Relaxed structures: BeZnS2

In BeZnS2, one Zn atom in 8 was replaced by Al, Cu or Sb. All runs used one cell of 32 atoms, in which the atoms and the lattice relaxed.

BeZnS2 (Pna21), relaxed in SG4 (VASP):
{"group": "Pna2_1", "cell": {"a": 6.186, "b": 7.195, "c": 5.902}, "sites": [["Be", "4a", 0.077, 0.6257, 0.0015], ["S", "4a", 0.0662, 0.6089, 0.6456], ["S", "4a", 0.0994, 0.1411, 0.6086], ["Zn", "4a", 0.0875, 0.1237, 0.9999]]}

BeZnS2 (Pna21), relaxed in HSEsol (our DFT code):
{"group": "Pna2_1", "cell": {"a": 6.197, "b": 7.207, "c": 5.909}, "sites": [["Be", "4a", 0.0769, 0.6257, 0.0015], ["S", "4a", 0.0662, 0.609, 0.6453], ["S", "4a", 0.0993, 0.1409, 0.6087], ["Zn", "4a", 0.0878, 0.1238, 0.0002]]}

Al substituting for Zn in BeZnS2 (Pna21), 1 in 8, relaxed in r2SCAN (our DFT code):
32
Lattice="-6.1956 0.0014 -5.945 6.2103 -0.0047 -5.9604 0.0108 -7.3167 -5.9547" pbc="T T T"
Be -0.473 -4.554 -14.865
S 0.63 -6.288 -14.182
Al 0.55 -6.396 -11.898
Zn -2.574 -4.59 -11.913
Zn 3.65 -4.541 -11.926
Be 0.517 -2.727 -11.92
S 2.527 -2.608 -11.265
S -0.6 -1.047 -11.255
S 2.674 -6.527 -11.069
S -0.368 -4.473 -11.056
S -3.502 -6.523 -11.024
Be -3.535 -6.404 -8.913
Be 2.62 -6.399 -8.909
Be -0.459 -4.588 -8.901
Zn 2.574 -2.755 -8.941
Zn -3.618 -2.75 -8.927
Zn -0.534 -0.937 -8.928
S 0.615 -6.288 -8.273
S -2.476 -4.689 -8.286
S 3.712 -4.695 -8.294
S -5.775 -2.862 -8.061
S 0.421 -2.876 -8.067
S -2.69 -0.788 -8.067
S 3.516 -0.809 -8.074
Be 0.513 -2.764 -5.958
Be 3.583 -0.95 -5.973
Be -2.63 -0.89 -5.956
Zn 0.523 -6.405 -5.933
S 2.518 -2.641 -5.312
S -0.562 -1.003 -5.32
S -0.409 -4.443 -5.074
Zn -0.528 -0.911 -2.949

Al substituting for Zn in BeZnS2 (Pna21), 1 in 8, relaxed in PBEsol (our DFT code):
32
Lattice="-6.1546 -0.0002 -5.9068 6.1701 -0.0044 -5.9231 0.0102 -7.2722 -5.9178" pbc="T T T"
Be -0.468 -4.532 -14.775
S 0.626 -6.252 -14.11
Zn 3.622 -4.515 -11.851
Al 0.54 -6.354 -11.819
Zn -2.554 -4.562 -11.838
Be 0.515 -2.708 -11.844
S 2.51 -2.592 -11.193
S -0.592 -1.04 -11.185
S -3.474 -6.485 -10.957
S 2.67 -6.488 -10.993
S -0.374 -4.424 -10.978
Be -3.516 -6.365 -8.859
Be 2.605 -6.36 -8.856
Zn -3.593 -2.735 -8.87
Zn 2.559 -2.74 -8.883
Zn -0.53 -0.932 -8.873
Be -0.459 -4.556 -8.847
S 0.609 -6.25 -8.228
S -2.462 -4.663 -8.233
S 3.689 -4.668 -8.242
S 0.419 -2.858 -8.015
S -5.739 -2.849 -8.009
S -2.672 -0.785 -8.014
S 3.49 -0.803 -8.021
Zn 0.523 -6.365 -5.901
Be 0.509 -2.748 -5.92
Be -2.605 -0.89 -5.916
Be 3.561 -0.941 -5.932
S 2.501 -2.624 -5.278
S -0.564 -1.017 -5.281
S -0.407 -4.418 -5.046
Zn -0.528 -0.908 -2.931

Al substituting for Zn in BeZnS2 (Pna21), 1 in 8, relaxed in SG4 (VASP):
32
Lattice="-6.1348 -0.0003 -5.8939 6.1516 -0.0042 -5.9115 0.0106 -7.2665 -5.9055" pbc="T T T"
Be -0.464 -4.53 -14.742
S 0.628 -6.242 -14.078
Al 0.532 -6.349 -11.793
Zn -2.542 -4.562 -11.815
Zn 3.607 -4.513 -11.827
Be 0.515 -2.704 -11.819
S 2.504 -2.584 -11.174
S -0.591 -1.041 -11.164
S 2.659 -6.488 -10.97
S -0.363 -4.417 -10.952
S -3.457 -6.483 -10.928
Zn -3.579 -2.731 -8.851
Zn 2.553 -2.738 -8.866
Zn -0.523 -0.929 -8.853
Be -3.504 -6.359 -8.838
Be 2.597 -6.355 -8.841
Be -0.457 -4.553 -8.83
S 0.609 -6.241 -8.216
S -2.453 -4.662 -8.219
S 3.679 -4.669 -8.23
S 0.414 -2.86 -7.995
S -5.724 -2.849 -7.988
S -2.665 -0.779 -7.994
S 3.475 -0.8 -8.001
Zn 0.521 -6.36 -5.89
Be 0.508 -2.748 -5.906
Be -2.593 -0.886 -5.904
Be 3.548 -0.941 -5.92
S 2.495 -2.622 -5.271
S -0.56 -1.02 -5.274
S -0.403 -4.413 -5.031
Zn -0.526 -0.907 -2.927

Al substituting for Zn in BeZnS2 (Pna21), 1 in 8, relaxed in r2SCAN+D3(BJ) (our DFT code):
32
Lattice="-6.1477 0.0027 -5.9064 6.1613 -0.0044 -5.9206 0.0108 -7.2907 -5.9145" pbc="T T T"
Be -0.47 -4.537 -14.767
S 0.621 -6.262 -14.089
Al 0.538 -6.374 -11.816
Zn -2.556 -4.571 -11.833
Zn 3.615 -4.524 -11.846
Be 0.512 -2.715 -11.841
S 2.509 -2.596 -11.19
S -0.593 -1.042 -11.179
S -3.472 -6.498 -10.952
S 2.655 -6.503 -10.994
S -0.365 -4.452 -10.983
Be -3.51 -6.379 -8.855
Be 2.6 -6.376 -8.851
Zn -3.584 -2.737 -8.867
Zn 2.559 -2.744 -8.879
Zn -0.523 -0.931 -8.867
Be -0.458 -4.571 -8.845
S 0.606 -6.264 -8.22
S -2.461 -4.673 -8.231
S 3.68 -4.68 -8.238
S -5.733 -2.852 -8.008
S 0.415 -2.867 -8.015
S -2.67 -0.782 -8.015
S 3.485 -0.803 -8.021
Zn 0.516 -6.383 -5.895
Be 0.507 -2.756 -5.918
Be -2.606 -0.886 -5.917
Be 3.555 -0.944 -5.933
S 2.5 -2.631 -5.277
S -0.557 -1.006 -5.283
S -0.404 -4.43 -5.041
Zn -0.52 -0.91 -2.93

Al substituting for Zn in BeZnS2 (Pna21), 1 in 8, relaxed in HSE06 (our DFT code) (doubtful: the k-mesh, or the interpolation on it, may be too coarse):
32
Lattice="-6.1537 -0.0042 -5.9108 6.1903 0.0003 -5.949 0.0155 -7.3966 -5.9323" pbc="T T T"
Be -0.434 -4.625 -14.803
S 0.664 -6.349 -14.135
Zn -2.485 -4.655 -11.859
Zn 3.627 -4.607 -11.869
Be 0.535 -2.695 -11.857
Al 0.397 -6.472 -11.825
S 2.543 -2.615 -11.241
S -0.583 -1.025 -11.208
S 2.604 -6.6 -11.056
S -3.421 -6.6 -10.987
S -0.316 -4.405 -10.992
Be -3.502 -6.469 -8.879
Be 2.612 -6.467 -8.906
Be -0.439 -4.618 -8.873
Zn -3.584 -2.782 -8.885
Zn 2.587 -2.783 -8.909
Zn -0.5 -0.937 -8.872
S 0.615 -6.349 -8.269
S 3.71 -4.759 -8.285
S -2.45 -4.748 -8.253
S -5.747 -2.9 -8.014
S 0.432 -2.917 -8.026
S -2.667 -0.788 -8.039
S 3.507 -0.802 -8.048
Zn 0.545 -6.481 -5.916
Be 0.525 -2.851 -5.918
Be -2.568 -0.907 -5.929
Be 3.547 -0.933 -5.946
S 2.529 -2.676 -5.309
S -0.543 -1.14 -5.295
S -0.39 -4.527 -5.054
Zn -0.518 -0.926 -2.946

Cu substituting for Zn in BeZnS2 (Pna21), 1 in 8, spin-polarized, relaxed in r2SCAN (our DFT code):
32
Lattice="-6.2023 -0.0001 -5.9776 6.1638 0.0009 -5.9373 -0.0198 -7.2668 -5.957" pbc="T T T"
Be -0.525 -4.551 -14.891
S 0.531 -6.238 -14.227
Cu 0.494 -6.358 -11.925
Zn -2.54 -4.552 -11.924
Zn 3.559 -4.549 -11.905
Be 0.435 -2.704 -11.911
S 2.461 -2.597 -11.254
S -0.665 -1.005 -11.263
S -3.524 -6.472 -11.058
S -0.384 -4.43 -11.056
S 2.576 -6.478 -11.02
Be -3.616 -6.355 -8.933
Be 2.58 -6.357 -8.901
Be -0.493 -4.541 -8.936
Zn -3.66 -2.735 -8.947
Zn 2.525 -2.729 -8.929
Zn -0.559 -0.888 -8.938
S 0.571 -6.246 -8.269
S -2.517 -4.658 -8.294
S 3.665 -4.653 -8.27
S -5.809 -2.834 -8.093
S 0.378 -2.835 -8.073
S -2.71 -0.798 -8.078
S 3.468 -0.791 -8.061
Be 0.459 -2.737 -5.955
Be -2.599 -0.902 -5.963
Zn 0.527 -6.363 -5.95
Be 3.516 -0.915 -5.939
S 2.48 -2.639 -5.296
S -0.564 -1.015 -5.319
S -0.45 -4.437 -5.1
Zn -0.544 -0.897 -3

Cu substituting for Zn in BeZnS2 (Pna21), 1 in 8, spin-polarized, relaxed in PBEsol (our DFT code):
32
Lattice="-6.1665 -0.0023 -5.9232 6.1545 -0.0002 -5.9105 -0.0073 -7.1852 -5.9184" pbc="T T T"
Be -0.488 -4.507 -14.786
S 0.586 -6.172 -14.121
Cu 0.522 -6.287 -11.862
Zn -2.513 -4.499 -11.837
Zn 3.579 -4.507 -11.831
Be 0.46 -2.697 -11.828
S 2.467 -2.578 -11.182
S -0.637 -1.01 -11.182
S -3.497 -6.402 -10.976
S 2.599 -6.406 -10.967
S -0.377 -4.406 -10.976
Be -3.582 -6.285 -8.869
Be 2.592 -6.286 -8.868
Be -0.48 -4.494 -8.878
Zn -3.628 -2.706 -8.879
Zn 2.534 -2.701 -8.874
Zn -0.538 -0.873 -8.873
S 0.596 -6.176 -8.218
S -2.483 -4.608 -8.231
S 3.678 -4.605 -8.223
S -5.765 -2.807 -8.022
S 0.398 -2.804 -8.016
S -2.678 -0.789 -8.017
S 3.481 -0.785 -8.012
Zn 0.533 -6.293 -5.915
Be 0.468 -2.685 -5.914
Be -2.584 -0.896 -5.914
Be 3.524 -0.897 -5.905
S 2.473 -2.6 -5.266
S -0.575 -0.98 -5.282
S -0.434 -4.376 -5.059
Zn -0.541 -0.887 -2.983

Cu substituting for Zn in BeZnS2 (Pna21), 1 in 8, spin-polarized, relaxed in r2SCAN+D3(BJ) (our DFT code):
32
Lattice="-6.1677 0.0001 -5.9488 6.1253 0.0006 -5.9045 -0.0214 -7.2284 -5.9262" pbc="T T T"
Be -0.527 -4.526 -14.814
S 0.521 -6.204 -14.153
Cu 0.485 -6.324 -11.867
Zn -2.527 -4.528 -11.863
Zn 3.532 -4.527 -11.842
Be 0.429 -2.688 -11.85
S 2.443 -2.583 -11.196
S -0.665 -1 -11.205
S -3.506 -6.439 -10.999
S 2.558 -6.445 -10.959
S -0.383 -4.406 -10.998
Be -3.598 -6.321 -8.887
Be 2.563 -6.323 -8.855
Be -0.492 -4.518 -8.891
Zn -3.64 -2.72 -8.903
Zn 2.508 -2.714 -8.883
Zn -0.558 -0.884 -8.894
S -2.505 -4.634 -8.252
S 0.565 -6.212 -8.226
S 3.64 -4.629 -8.226
S -5.779 -2.818 -8.052
S 0.372 -2.821 -8.03
S -2.698 -0.793 -8.036
S 3.443 -0.786 -8.016
Zn 0.522 -6.33 -5.919
Be 0.456 -2.723 -5.924
Be -2.584 -0.897 -5.933
Be 3.494 -0.91 -5.907
S 2.464 -2.626 -5.269
S -0.562 -1.01 -5.294
S -0.449 -4.412 -5.072
Zn -0.541 -0.891 -2.986

Cu substituting for Zn in BeZnS2 (Pna21), 1 in 8, spin-polarized, relaxed in HSEsol (our DFT code):
32
Lattice="-6.165 0 -5.9417 6.1116 0.0032 -5.8859 -0.0285 -7.2324 -5.9119" pbc="T T T"
Be -0.545 -4.524 -14.783
S 0.496 -6.203 -14.125
Cu 0.473 -6.329 -11.822
Zn -2.532 -4.529 -11.837
Zn 3.518 -4.522 -11.811
Be 0.422 -2.675 -11.826
S 2.429 -2.574 -11.174
S -0.678 -1 -11.186
S -3.507 -6.444 -10.975
S -0.377 -4.398 -10.979
S 2.537 -6.447 -10.926
Be -3.605 -6.323 -8.866
Be -0.498 -4.523 -8.871
Zn -3.645 -2.722 -8.885
Zn 2.495 -2.713 -8.86
Zn -0.571 -0.886 -8.874
Be 2.548 -6.323 -8.824
S 0.555 -6.212 -8.209
S -2.508 -4.64 -8.242
S 3.626 -4.631 -8.208
S -5.785 -2.822 -8.041
S 0.358 -2.827 -8.012
S -2.71 -0.789 -8.019
S 3.425 -0.779 -7.994
Zn 0.517 -6.335 -5.9
Be 0.454 -2.735 -5.911
Be -2.584 -0.899 -5.922
Be 3.481 -0.91 -5.889
S 2.456 -2.625 -5.26
S -0.561 -1.022 -5.292
S -0.45 -4.414 -5.06
Zn -0.544 -0.891 -2.977

Cu substituting for Zn in BeZnS2 (Pna21), 1 in 8, spin-polarized, relaxed in HSE06 (our DFT code):
32
Lattice="-6.2185 -0.0005 -5.9842 6.1699 0.0036 -5.9334 -0.0267 -7.2928 -5.9569" pbc="T T T"
Be -0.542 -4.563 -14.895
S 0.515 -6.25 -14.241
Cu 0.488 -6.385 -11.905
Zn -2.553 -4.565 -11.925
Zn 3.562 -4.556 -11.902
Be 0.429 -2.702 -11.916
S 2.45 -2.592 -11.266
S -0.682 -1.017 -11.277
S -3.531 -6.503 -11.054
S -0.377 -4.43 -11.058
S 2.577 -6.505 -11.008
Zn -3.677 -2.745 -8.951
Be -3.631 -6.375 -8.933
Be 2.576 -6.375 -8.894
Be -0.498 -4.56 -8.936
Zn 2.518 -2.736 -8.927
Zn -0.575 -0.893 -8.939
S 0.568 -6.259 -8.278
S -2.522 -4.683 -8.309
S 3.667 -4.675 -8.278
S -5.837 -2.852 -8.096
S 0.361 -2.855 -8.07
S -2.735 -0.79 -8.076
S 3.456 -0.781 -8.053
Be 0.458 -2.755 -5.956
Be -2.613 -0.908 -5.966
Zn 0.525 -6.389 -5.944
Be 3.516 -0.918 -5.935
S 2.475 -2.639 -5.307
S -0.576 -1.038 -5.336
S -0.445 -4.445 -5.094
Zn -0.551 -0.898 -2.997

Sb substituting for Zn in BeZnS2 (Pna21), 1 in 8, spin-polarized, relaxed in r2SCAN (our DFT code):
32
Lattice="-6.2658 -0.0061 -5.9997 6.3004 0.0061 -6.0361 0.0102 -7.3648 -6.0179" pbc="T T T"
Be -0.436 -4.59 -15.123
S 0.705 -6.345 -14.707
Sb 0.084 -6.434 -12.188
Zn 3.716 -4.619 -12.023
Zn -2.587 -4.549 -12.037
Be 0.527 -2.706 -12.019
S 2.524 -2.682 -11.37
S -0.543 -0.997 -11.439
S -3.46 -6.57 -11.206
S 2.923 -6.554 -11.084
S -0.529 -4.174 -10.984
Be -3.523 -6.446 -9.074
Zn -0.536 -0.963 -9.112
Be 2.752 -6.442 -9.018
Zn -3.647 -2.775 -9.007
Zn 2.632 -2.759 -9.027
Be -0.462 -4.551 -8.915
S 0.664 -6.325 -8.403
S 3.815 -4.688 -8.374
S -2.504 -4.722 -8.329
S 3.579 -0.794 -8.15
S -5.812 -2.925 -8.12
S 0.474 -2.838 -8.111
S -2.657 -0.838 -8.127
Zn 0.61 -6.445 -6.046
Be 0.527 -2.805 -5.985
Be -2.667 -1.009 -5.99
Be 3.658 -0.885 -5.998
S 2.532 -2.61 -5.344
S -0.376 -4.516 -5.206
S -0.743 -1.342 -5.183
Zn -0.527 -0.939 -2.884

Sb substituting for Zn in BeZnS2 (Pna21), 1 in 8, spin-polarized, relaxed in PBEsol (our DFT code):
32
Lattice="-6.2103 -0.0075 -5.9538 6.2562 0.0064 -6.002 0.0149 -7.3119 -5.9785" pbc="T T T"
Be -0.416 -4.562 -15.018
S 0.724 -6.299 -14.61
Sb 0.065 -6.382 -12.106
Zn -2.547 -4.528 -11.962
Zn 3.689 -4.585 -11.948
Be 0.535 -2.684 -11.944
S -0.537 -0.989 -11.36
S 2.517 -2.656 -11.302
S -3.419 -6.526 -11.127
S 2.866 -6.51 -11.028
S -0.514 -4.131 -10.899
Be -3.479 -6.399 -9.011
Be 2.731 -6.395 -8.962
Zn 2.624 -2.74 -8.976
Zn -0.516 -0.952 -9.046
Zn -3.603 -2.755 -8.947
Be -0.446 -4.522 -8.847
S 0.669 -6.28 -8.345
S -2.472 -4.689 -8.271
S 3.795 -4.66 -8.329
S -5.755 -2.909 -8.059
S 0.482 -2.818 -8.056
S -2.624 -0.827 -8.073
S 3.56 -0.79 -8.098
Zn 0.607 -6.399 -6.002
Be -2.63 -0.995 -5.953
Be 3.627 -0.883 -5.965
Be 0.535 -2.785 -5.948
S 2.523 -2.597 -5.314
S -0.373 -4.484 -5.169
S -0.729 -1.343 -5.14
Zn -0.516 -0.933 -2.86

Sb substituting for Zn in BeZnS2 (Pna21), 1 in 8, spin-polarized, relaxed in r2SCAN+D3(BJ) (our DFT code):
32
Lattice="-6.2246 -0.0073 -5.9681 6.2645 0.0072 -6.0101 0.0116 -7.3257 -5.9891" pbc="T T T"
Be -0.426 -4.569 -15.051
S 0.711 -6.312 -14.64
Sb 0.079 -6.4 -12.133
Zn 3.693 -4.592 -11.968
Zn -2.566 -4.525 -11.981
Be 0.527 -2.692 -11.964
S -0.538 -0.991 -11.385
S 2.512 -2.665 -11.318
S -3.431 -6.536 -11.151
S 2.896 -6.518 -11.035
S -0.519 -4.151 -10.927
Zn -0.526 -0.957 -9.069
Be -3.495 -6.412 -9.031
Be 2.736 -6.407 -8.976
Zn -3.618 -2.762 -8.963
Zn 2.621 -2.744 -8.987
Be -0.454 -4.528 -8.869
S 0.664 -6.291 -8.363
S -2.484 -4.699 -8.287
S 3.796 -4.664 -8.337
S -5.772 -2.915 -8.077
S 0.475 -2.822 -8.07
S -2.637 -0.832 -8.086
S 3.56 -0.789 -8.112
Zn 0.609 -6.411 -6.018
Be 0.528 -2.789 -5.957
Be -2.646 -1.004 -5.961
Be 3.634 -0.879 -5.973
S 2.52 -2.594 -5.32
S -0.372 -4.493 -5.181
S -0.736 -1.339 -5.152
Zn -0.519 -0.934 -2.866

Sb substituting for Zn in BeZnS2 (Pna21), 1 in 8, spin-polarized, relaxed in HSEsol (our DFT code):
32
Lattice="-6.2122 -0.0079 -5.9491 6.2558 0.0047 -5.9948 0.0145 -7.3206 -5.9739" pbc="T T T"
Be -0.417 -4.571 -15.003
S 0.721 -6.309 -14.584
Sb 0.067 -6.394 -12.093
Zn 3.694 -4.59 -11.934
Zn -2.558 -4.523 -11.945
Be 0.53 -2.689 -11.931
S -0.537 -0.994 -11.354
S 2.511 -2.661 -11.292
S -3.417 -6.536 -11.115
S 2.882 -6.518 -11.014
S -0.512 -4.145 -10.897
Be -3.482 -6.408 -9.002
Be 2.733 -6.403 -8.956
Zn 2.621 -2.746 -8.962
Zn -0.52 -0.956 -9.039
Zn -3.607 -2.761 -8.935
Be -0.448 -4.528 -8.845
S 0.669 -6.285 -8.344
S -2.471 -4.698 -8.268
S 3.796 -4.669 -8.32
S -5.761 -2.915 -8.053
S -2.631 -0.827 -8.063
S 3.557 -0.79 -8.09
S 0.476 -2.827 -8.048
Zn 0.61 -6.408 -5.999
Be 3.628 -0.881 -5.958
Be 0.53 -2.79 -5.942
Be -2.639 -1.002 -5.946
S 2.517 -2.592 -5.31
S -0.365 -4.489 -5.162
S -0.732 -1.341 -5.147
Zn -0.517 -0.934 -2.861

Sb substituting for Zn in BeZnS2 (Pna21), 1 in 8, spin-polarized, relaxed in HSE06 (our DFT code):
32
Lattice="-6.2704 -0.007 -5.9982 6.3052 0.0045 -6.0347 0.0107 -7.3857 -6.0179" pbc="T T T"
Be -0.431 -4.609 -15.112
S 0.714 -6.358 -14.688
Sb 0.077 -6.452 -12.18
Zn -2.587 -4.563 -12.033
Zn 3.722 -4.634 -12.018
Be 0.524 -2.712 -12.018
S 2.521 -2.679 -11.379
S -0.552 -1.009 -11.443
S -3.453 -6.599 -11.192
S 2.92 -6.583 -11.085
S -0.516 -4.185 -10.983
Be -3.522 -6.465 -9.067
Zn -0.538 -0.966 -9.106
Be 2.756 -6.461 -9.021
Zn -3.65 -2.786 -9.004
Zn 2.634 -2.771 -9.025
Be -0.457 -4.568 -8.918
S 0.672 -6.334 -8.412
S 3.826 -4.715 -8.383
S -2.495 -4.745 -8.338
S -5.825 -2.941 -8.114
S 0.466 -2.859 -8.105
S -2.668 -0.829 -8.119
S 3.576 -0.791 -8.143
Zn 0.613 -6.464 -6.043
Be 0.525 -2.815 -5.986
Be -2.67 -1.01 -5.99
Be 3.656 -0.888 -5.998
S 2.53 -2.61 -5.354
S -0.366 -4.523 -5.193
S -0.745 -1.348 -5.201
Zn -0.528 -0.94 -2.887
